Relaxed structures: HfTa5C6

In HfTa5C6, one Hf atom in 4 was replaced by Sc, Zr or W. All runs used one cell of 48 atoms, in which the atoms and the lattice relaxed.

HfTa5C6 (P-3m1), relaxed in r2SCAN:
{"group": "P-3m1", "cell": {"a": 3.175, "c": 15.538}, "sites": [["C", "2c", 0, 0, 0.2529], ["C", "2d", "1/3", "2/3", 0.4175], ["C", "2d", "1/3", "2/3", 0.9117], ["Hf", "1a", 0, 0, 0], ["Ta", "1b", 0, 0, 0.5], ["Ta", "2d", "1/3", "2/3", 0.1703], ["Ta", "2d", "1/3", "2/3", 0.6652]]}

HfTa5C6 (P-3m1), relaxed in HSE06:
{"group": "P-3m1", "cell": {"a": 3.168, "c": 15.497}, "sites": [["C", "2c", 0, 0, 0.253], ["C", "2d", "1/3", "2/3", 0.0886], ["C", "2d", "1/3", "2/3", 0.5824], ["Hf", "1a", 0, 0, 0], ["Ta", "1b", 0, 0, 0.5], ["Ta", "2d", "1/3", "2/3", 0.3349], ["Ta", "2d", "1/3", "2/3", 0.8294]]}

HfTa5C6 (P-3m1), relaxed in HSE12s:
{"group": "P-3m1", "cell": {"a": 3.164, "c": 15.48}, "sites": [["C", "2c", 0, 0, 0.2531], ["C", "2d", "1/3", "2/3", 0.0888], ["C", "2d", "1/3", "2/3", 0.5824], ["Hf", "1a", 0, 0, 0], ["Ta", "1b", 0, 0, 0.5], ["Ta", "2d", "1/3", "2/3", 0.335], ["Ta", "2d", "1/3", "2/3", 0.8294]]}

Sc substituting for Hf in HfTa5C6 (P-3m1), 1 in 4, relaxed in r2SCAN:
{"group": "P-3m1", "cell": {"a": 6.349, "c": 15.537}, "sites": [["C", "2c", 0, 0, 0.2528], ["C", "2d", "1/3", "2/3", 0.0883], ["C", "2d", "1/3", "2/3", 0.5825], ["C", "6i", 0.0003, 0.5002, 0.2528], ["C", "6i", 0.1668, 0.3337, 0.4176], ["C", "6i", 0.1673, 0.3345, 0.911], ["Hf", "3e", 0, 0.5, 0], ["Sc", "1a", 0, 0, 0], ["Ta", "1b", 0, 0, 0.5], ["Ta", "2d", "1/3", "2/3", 0.3343], ["Ta", "2d", "1/3", "2/3", 0.8286], ["Ta", "3f", 0, 0.5, 0.5], ["Ta", "6i", 0.166, 0.332, 0.1696], ["Ta", "6i", 0.1665, 0.3329, 0.6649]]}

Sc substituting for Hf in HfTa5C6 (P-3m1), 1 in 4, relaxed in PBEsol:
{"group": "P-3m1", "cell": {"a": 6.314, "c": 15.455}, "sites": [["C", "2c", 0, 0, 0.2527], ["C", "2d", "1/3", "2/3", 0.0882], ["C", "2d", "1/3", "2/3", 0.5825], ["C", "6i", 0.0002, 0.5001, 0.2527], ["C", "6i", 0.1668, 0.3336, 0.4175], ["C", "6i", 0.167, 0.3341, 0.9112], ["Hf", "3e", 0, 0.5, 0], ["Sc", "1a", 0, 0, 0], ["Ta", "1b", 0, 0, 0.5], ["Ta", "2d", "1/3", "2/3", 0.3345], ["Ta", "2d", "1/3", "2/3", 0.8289], ["Ta", "3f", 0, 0.5, 0.5], ["Ta", "6i", 0.1661, 0.3322, 0.1695], ["Ta", "6i", 0.1665, 0.3331, 0.665]]}

Sc substituting for Hf in HfTa5C6 (P-3m1), 1 in 4, relaxed in HSE06:
{"group": "P-3m1", "cell": {"a": 6.333, "c": 15.495}, "sites": [["C", "2c", 0, 0, 0.253], ["C", "2d", "1/3", "2/3", 0.0886], ["C", "2d", "1/3", "2/3", 0.5824], ["C", "6i", 0.0003, 0.5001, 0.2529], ["C", "6i", 0.1669, 0.3337, 0.4177], ["C", "6i", 0.167, 0.3341, 0.9108], ["Hf", "3e", 0, 0.5, 0], ["Sc", "1a", 0, 0, 0], ["Ta", "1b", 0, 0, 0.5], ["Ta", "2d", "1/3", "2/3", 0.3345], ["Ta", "2d", "1/3", "2/3", 0.8283], ["Ta", "3f", 0, 0.5, 0.5], ["Ta", "6i", 0.166, 0.332, 0.1699], ["Ta", "6i", 0.1665, 0.333, 0.6648]]}

Sc substituting for Hf in HfTa5C6 (P-3m1), 1 in 4, relaxed in HSE12s:
{"group": "P-3m1", "cell": {"a": 6.325, "c": 15.478}, "sites": [["C", "2c", 0, 0, 0.253], ["C", "2d", "1/3", "2/3", 0.0887], ["C", "2d", "1/3", "2/3", 0.5823], ["C", "6i", 0.0002, 0.5001, 0.253], ["C", "6i", 0.1668, 0.3336, 0.4177], ["C", "6i", 0.167, 0.334, 0.9107], ["Hf", "3e", 0, 0.5, 0], ["Sc", "1a", 0, 0, 0], ["Ta", "1b", 0, 0, 0.5], ["Ta", "2d", "1/3", "2/3", 0.3346], ["Ta", "2d", "1/3", "2/3", 0.8284], ["Ta", "3f", 0, 0.5, 0.5], ["Ta", "6i", 0.166, 0.3321, 0.17], ["Ta", "6i", 0.1665, 0.333, 0.6648]]}

Zr substituting for Hf in HfTa5C6 (P-3m1), 1 in 4, relaxed in r2SCAN:
{"group": "P-3m1", "cell": {"a": 6.354, "c": 15.55}, "sites": [["C", "2c", 0, 0, 0.2531], ["C", "2d", "1/3", "2/3", 0.0884], ["C", "2d", "1/3", "2/3", 0.5824], ["C", "6i", 0.0003, 0.5001, 0.2532], ["C", "6i", 0.1666, 0.3333, 0.4176], ["C", "6i", 0.1677, 0.3354, 0.9109], ["Hf", "3e", 0, 0.5, 0], ["Ta", "1b", 0, 0, 0.5], ["Ta", "2d", "1/3", "2/3", 0.3351], ["Ta", "2d", "1/3", "2/3", 0.8294], ["Ta", "3f", 0, 0.5, 0.5], ["Ta", "6i", 0.1666, 0.3332, 0.665], ["Ta", "6i", 0.1667, 0.3334, 0.1705], ["Zr", "1a", 0, 0, 0]]}

Zr substituting for Hf in HfTa5C6 (P-3m1), 1 in 4, relaxed in PBEsol:
{"group": "P-3m1", "cell": {"a": 6.319, "c": 15.47}, "sites": [["C", "2c", 0, 0, 0.253], ["C", "2d", "1/3", "2/3", 0.0884], ["C", "2d", "1/3", "2/3", 0.5824], ["C", "6i", 0.0003, 0.5001, 0.2531], ["C", "6i", 0.1667, 0.3333, 0.4176], ["C", "6i", 0.1676, 0.3352, 0.911], ["Hf", "3e", 0, 0.5, 0], ["Ta", "1b", 0, 0, 0.5], ["Ta", "2d", "1/3", "2/3", 0.3351], ["Ta", "2d", "1/3", "2/3", 0.8294], ["Ta", "3f", 0, 0.5, 0.5], ["Ta", "6i", 0.1666, 0.3332, 0.6649], ["Ta", "6i", 0.1667, 0.3334, 0.1703], ["Zr", "1a", 0, 0, 0]]}

Zr substituting for Hf in HfTa5C6 (P-3m1), 1 in 4, relaxed in HSE06:
{"group": "P-3m1", "cell": {"a": 6.337, "c": 15.505}, "sites": [["C", "2c", 0, 0, 0.2531], ["C", "2d", "1/3", "2/3", 0.0887], ["C", "2d", "1/3", "2/3", 0.5824], ["C", "6i", 0.0002, 0.5001, 0.2533], ["C", "6i", 0.1667, 0.3333, 0.4176], ["C", "6i", 0.1674, 0.3348, 0.9108], ["Hf", "3e", 0, 0.5, 0], ["Ta", "1b", 0, 0, 0.5], ["Ta", "2d", "1/3", "2/3", 0.3352], ["Ta", "2d", "1/3", "2/3", 0.8292], ["Ta", "3f", 0, 0.5, 0.5], ["Ta", "6i", 0.1666, 0.3332, 0.6649], ["Ta", "6i", 0.1667, 0.3333, 0.1707], ["Zr", "1a", 0, 0, 0]]}

Zr substituting for Hf in HfTa5C6 (P-3m1), 1 in 4, relaxed in HSE12s:
{"group": "P-3m1", "cell": {"a": 6.33, "c": 15.488}, "sites": [["C", "2c", 0, 0, 0.2532], ["C", "2d", "1/3", "2/3", 0.0888], ["C", "2d", "1/3", "2/3", 0.5823], ["C", "6i", 0.0002, 0.5001, 0.2533], ["C", "6i", 0.1667, 0.3333, 0.4177], ["C", "6i", 0.1674, 0.3347, 0.9107], ["Hf", "3e", 0, 0.5, 0], ["Ta", "1b", 0, 0, 0.5], ["Ta", "2d", "1/3", "2/3", 0.3352], ["Ta", "2d", "1/3", "2/3", 0.8291], ["Ta", "3f", 0, 0.5, 0.5], ["Ta", "6i", 0.1666, 0.3332, 0.6649], ["Ta", "6i", 0.1667, 0.3333, 0.1707], ["Zr", "1a", 0, 0, 0]]}

W substituting for Hf in HfTa5C6 (P-3m1), 1 in 4, relaxed in r2SCAN:
{"group": "P-3m1", "cell": {"a": 6.333, "c": 15.503}, "sites": [["C", "2c", 0, 0, 0.2518], ["C", "2d", "1/3", "2/3", 0.0875], ["C", "2d", "1/3", "2/3", 0.583], ["C", "6i", 0.0009, 0.5004, 0.7485], ["C", "6i", 0.1641, 0.3281, 0.9139], ["C", "6i", 0.1668, 0.3337, 0.4173], ["Hf", "3e", 0, 0.5, 0], ["Ta", "1b", 0, 0, 0.5], ["Ta", "2d", "1/3", "2/3", 0.3341], ["Ta", "2d", "1/3", "2/3", 0.8321], ["Ta", "3f", 0, 0.5, 0.5], ["Ta", "6i", 0.1654, 0.3308, 0.1688], ["Ta", "6i", 0.1659, 0.3318, 0.6658], ["W", "1a", 0, 0, 0]]}

W substituting for Hf in HfTa5C6 (P-3m1), 1 in 4, relaxed in PBEsol:
{"group": "P-3m1", "cell": {"a": 6.299, "c": 15.425}, "sites": [["C", "2c", 0, 0, 0.2518], ["C", "2d", "1/3", "2/3", 0.0875], ["C", "2d", "1/3", "2/3", 0.583], ["C", "6i", 0.0009, 0.5004, 0.7486], ["C", "6i", 0.1638, 0.3275, 0.9142], ["C", "6i", 0.1668, 0.3335, 0.4172], ["Hf", "3e", 0, 0.5, 0], ["Ta", "1b", 0, 0, 0.5], ["Ta", "2d", "1/3", "2/3", 0.3342], ["Ta", "2d", "1/3", "2/3", 0.8324], ["Ta", "3f", 0, 0.5, 0.5], ["Ta", "6i", 0.1657, 0.3314, 0.1688], ["Ta", "6i", 0.1661, 0.3322, 0.6659], ["W", "1a", 0, 0, 0]]}

W substituting for Hf in HfTa5C6 (P-3m1), 1 in 4, relaxed in HSE06:
{"group": "P-3m1", "cell": {"a": 6.316, "c": 15.456}, "sites": [["C", "2c", 0, 0, 0.2519], ["C", "2d", "1/3", "2/3", 0.0877], ["C", "2d", "1/3", "2/3", 0.583], ["C", "6i", 0.001, 0.5005, 0.7484], ["C", "6i", 0.1639, 0.3278, 0.9138], ["C", "6i", 0.1668, 0.3336, 0.4173], ["Hf", "3e", 0, 0.5, 0], ["Ta", "1b", 0, 0, 0.5], ["Ta", "2d", "1/3", "2/3", 0.3342], ["Ta", "2d", "1/3", "2/3", 0.8322], ["Ta", "3f", 0, 0.5, 0.5], ["Ta", "6i", 0.1653, 0.3306, 0.1691], ["Ta", "6i", 0.1658, 0.3316, 0.6658], ["W", "1a", 0, 0, 0]]}

W substituting for Hf in HfTa5C6 (P-3m1), 1 in 4, relaxed in HSE12s:
{"group": "P-3m1", "cell": {"a": 6.308, "c": 15.437}, "sites": [["C", "2c", 0, 0, 0.252], ["C", "2d", "1/3", "2/3", 0.0878], ["C", "2d", "1/3", "2/3", 0.5829], ["C", "6i", 0.001, 0.5005, 0.7484], ["C", "6i", 0.1638, 0.3277, 0.9137], ["C", "6i", 0.1668, 0.3336, 0.4173], ["Hf", "3e", 0, 0.5, 0], ["Ta", "1b", 0, 0, 0.5], ["Ta", "2d", "1/3", "2/3", 0.3343], ["Ta", "2d", "1/3", "2/3", 0.8322], ["Ta", "3f", 0, 0.5, 0.5], ["Ta", "6i", 0.1654, 0.3307, 0.1691], ["Ta", "6i", 0.1659, 0.3318, 0.6658], ["W", "1a", 0, 0, 0]]}
